Relaxed structures: Zr2WRu3Si3

In Zr2WRu3Si3, every Zr atom was replaced by Ti, V or Hf. Each began in the structure of Zr2WRu3Si3, and the atoms and the lattice relaxed within its symmetry.

Ti2WRu3Si3 (Amm2), unstable to distortion according to a learned potential, relaxed in PBEsol (Quantum ESPRESSO):
{"group": "Amm2", "cell": {"a": 3.592, "b": 10.826, "c": 6.443}, "sites": [["Ru", "2a", 0, 0, 0.2431], ["Ru", "4d", 0, 0.1267, 0.8759], ["Si", "2b", 0.5, 0, 0.9868], ["Si", "4d", 0, 0.1655, 0.5045], ["Ti", "4e", 0.5, 0.2052, 0.2145], ["W", "2b", 0.5, 0, 0.5803]]}

V2WRu3Si3 (Amm2), unstable to distortion according to a learned potential, relaxed in PBEsol (Quantum ESPRESSO):
{"group": "Amm2", "cell": {"a": 3.639, "b": 10.702, "c": 6.222}, "sites": [["Ru", "2a", 0, 0, 0.2488], ["Ru", "4d", 0, 0.1256, 0.8734], ["Si", "2b", 0.5, 0, 0.0017], ["Si", "4d", 0, 0.1689, 0.4984], ["V", "4e", 0.5, 0.2098, 0.2117], ["W", "2b", 0.5, 0, 0.5827]]}

Hf2WRu3Si3 (Amm2), unstable to distortion according to a learned potential, relaxed in PBEsol (Quantum ESPRESSO):
{"group": "Amm2", "cell": {"a": 3.685, "b": 10.915, "c": 6.602}, "sites": [["Hf", "4e", 0.5, 0.2032, 0.2165], ["Ru", "2a", 0, 0, 0.2383], ["Ru", "4d", 0, 0.1263, 0.8787], ["Si", "2b", 0.5, 0, 0.9726], ["Si", "4d", 0, 0.1597, 0.5095], ["W", "2b", 0.5, 0, 0.5796]]}

Ti2WRu3Si3 (Amm2), held on the lattice of Zr2WRu3Si3, relaxed in r2SCAN (VASP):
{"group": "Amm2", "cell": {"a": 3.734, "b": 10.976, "c": 6.67}, "sites": [["Ru", "2a", 0, 0, 0.2405], ["Ru", "4d", 0, 0.1273, 0.8754], ["Si", "2b", 0.5, 0, 0.9793], ["Si", "4d", 0, 0.1641, 0.5069], ["Ti", "4e", 0.5, 0.2039, 0.2191], ["W", "2b", 0.5, 0, 0.5774]]}

Ti2WRu3Si3 (Amm2), held on the lattice of Zr2WRu3Si3, relaxed in PBEsol (Quantum ESPRESSO):
{"group": "Amm2", "cell": {"a": 3.712, "b": 10.94, "c": 6.615}, "sites": [["Ru", "2a", 0, 0, 0.2411], ["Ru", "4d", 0, 0.1264, 0.8756], ["Si", "2b", 0.5, 0, 0.9826], ["Si", "4d", 0, 0.1647, 0.5058], ["Ti", "4e", 0.5, 0.2048, 0.2175], ["W", "2b", 0.5, 0, 0.5785]]}
